MnBi2P2I2 (R-3m)

The starting structure is that of MnBi2Te4 (R-3m), with Te replaced by equal parts of P and I in one ordered arrangement.

rev-vdW-DF2: plane-wave DFT (VASP), gave the structure

Computing times, on virtual CPUs of a shared server
Method | k-points | One run
rev-vdW-DF2 (VASP) | 10×10×10 | 3.5 min on 16 CPUs
One run is the wall time to compute the 7-atom cell from scratch, at fixed geometry with those k-points, plus any analysis of its bands, orbitals and charges, which differs between methods.

The density of states is a broadened average over interpolated bands, and can be 20% or more from the value at the Fermi level itself. The orbitals' densities at the program's own Fermi level add up to more than the rev-vdW-DF2 density of states. Two such values in three are over 10% too low, and some by half. The formation energy's elemental references include the I2 molecule, antiferromagnetic fcc Mn and orthorhombic P. The spins were started parallel, and another order may lie lower.

data_MnBi2P2I2
_symmetry_space_group_name_H-M 'R-3m'
_symmetry_Int_Tables_number 166
_cell_length_a 4.048
_cell_length_b 4.048
_cell_length_c 40.942
_cell_angle_alpha 90
_cell_angle_beta 90
_cell_angle_gamma 120
loop_
_atom_site_label
_atom_site_fract_x
_atom_site_fract_y
_atom_site_fract_z
P1 0 0 0.301
Mn1 0 0 0
I1 0 0 0.1263
Bi1 0 0 0.405

Formation energy (eV/atom): rev-vdW-DF2 gives −0.188
Spin moment per atom (μB): rev-vdW-DF2 gives 0.71
Volume per atom (Å³): rev-vdW-DF2 gives 27.67
Density of states at E_F (states/eV per atom): rev-vdW-DF2 gives 0.15

It has no band gap in rev-vdW-DF2.